Relaxed structures: Co6Ni3Cu

Films of Co6Ni3Cu were cut with (010) or (110) faces. Each has the bulk's composition, and bare surfaces. Indices refer to the conventional cell of the ordered crystal (Amm2). The in-plane lattice was held at the bulk's, and all atoms relaxed.

The (010) surface of Co6Ni3Cu (Amm2), 12.3 Å film, spin-polarized, relaxed in r2SCAN:
20
Lattice="4.3171 0 0 0 4.033 0 0 0 24.0494" pbc="T T F"
Co 1.043 0 6.515
Ni 2.413 2.016 6.602
Co 3.193 0 7.648
Co 0.232 2.016 7.684
Cu 1.028 0 8.94
Ni 2.411 2.016 8.965
Co 3.193 0 10.162
Co 0.267 2.016 10.191
Co 1.025 0 11.406
Ni 2.463 2.016 11.402
Co 3.184 0 12.644
Ni 0.304 2.016 12.647
Co 1.035 0 13.887
Co 2.425 2.016 13.859
Cu 3.187 0 15.109
Ni 0.253 2.016 15.084
Co 1.034 0 16.402
Co 2.391 2.016 16.366
Ni 0.254 2.016 17.448
Co 3.201 0 17.534

The (010) surface of Co6Ni3Cu (Amm2), 12.3 Å film, spin-polarized, relaxed in PBEsol:
20
Lattice="4.2759 0 0 0 3.9976 0 0 0 24.0494" pbc="T T F"
Co 1.015 0 6.575
Ni 2.388 1.999 6.597
Co 3.171 0 7.678
Co 0.257 1.999 7.701
Cu 1.013 0 8.97
Ni 2.427 1.999 8.961
Co 3.151 0 10.205
Co 0.272 1.999 10.19
Co 0.999 0 11.408
Ni 2.412 1.999 11.4
Co 3.137 0 12.642
Ni 0.274 1.999 12.649
Co 1.013 0 13.845
Co 2.409 1.999 13.86
Cu 3.151 0 15.08
Ni 0.289 1.999 15.088
Co 2.395 1.999 16.348
Co 1.033 0 16.371
Co 3.153 0 17.475
Ni 0.25 1.999 17.452

The (110) surface of Co6Ni3Cu (Amm2), 7.6 Å film, spin-polarized, relaxed in r2SCAN:
40
Lattice="4.3171 0 0 0 12.9648 0 0 0 20.2236" pbc="T T F"
Ni 0.272 2.916 6.618
Co 1.052 9.434 6.629
Co 2.417 1.829 6.94
Co 3.183 8.281 6.936
Cu 1.031 7.05 7.129
Ni 0.275 0.616 7.274
Co 3.2 5.922 7.661
Co 2.44 12.413 7.665
Co 1.002 4.759 7.976
Ni 0.306 11.278 7.979
Co 3.128 3.613 8.359
Ni 2.475 10.09 8.385
Co 1.022 2.437 8.789
Co 0.265 8.904 8.756
Ni 2.394 7.714 9.142
Cu 3.193 1.257 9.178
Co 1.041 0.052 9.548
Co 0.254 6.521 9.515
Ni 2.414 5.391 9.922
Co 3.17 11.867 9.916
Ni 0.255 4.202 10.302
Co 1.012 10.69 10.307
Co 2.413 3.071 10.708
Co 3.199 9.541 10.676
Cu 1.035 8.335 11.045
Ni 0.236 1.879 11.081
Co 3.181 7.155 11.434
Co 2.424 0.689 11.467
Ni 0.316 12.467 11.839
Co 0.97 5.979 11.865
Co 3.161 4.834 12.248
Ni 2.465 11.28 12.245
Co 1.041 3.67 12.562
Co 0.282 10.144 12.558
Ni 2.434 8.976 12.949
Cu 3.19 2.542 13.094
Co 1.024 1.311 13.287
Co 0.258 7.763 13.283
Co 3.211 0.159 13.594
Ni 2.431 6.677 13.605

The (110) surface of Co6Ni3Cu (Amm2), 7.6 Å film, spin-polarized, relaxed in PBEsol:
40
Lattice="4.2759 0 0 0 12.9056 0 0 0 20.2236" pbc="T T F"
Ni 0.289 2.918 6.649
Co 0.991 9.371 6.649
Co 2.419 1.812 6.973
Co 3.129 8.261 6.954
Cu 0.996 7.013 7.15
Ni 0.294 0.621 7.307
Co 3.14 5.886 7.685
Co 2.421 12.391 7.689
Co 0.975 4.749 8.034
Ni 0.298 11.227 7.993
Co 3.096 3.593 8.387
Ni 2.443 10.064 8.38
Co 1.011 2.434 8.799
Co 0.286 8.855 8.761
Ni 2.407 7.696 9.148
Cu 3.157 1.25 9.197
Co 0.275 6.521 9.504
Co 1.026 0.036 9.553
Ni 2.391 5.361 9.921
Co 3.161 11.808 9.918
Ni 0.253 4.188 10.303
Co 1.023 10.646 10.305
Co 2.413 3.028 10.719
Co 3.164 9.512 10.67
Cu 1.02 8.299 11.027
Ni 0.269 1.852 11.076
Co 3.149 7.114 11.424
Co 2.424 0.694 11.462
Co 0.958 5.955 11.836
Ni 0.305 12.391 11.843
Co 3.113 4.799 12.189
Ni 2.436 11.227 12.231
Co 1.002 3.663 12.539
Co 0.283 10.063 12.534
Ni 2.432 8.927 12.916
Cu 3.134 2.535 13.073
Co 0.991 1.288 13.27
Co 0.281 7.737 13.25
Co 3.129 0.177 13.574
Ni 2.427 6.631 13.574
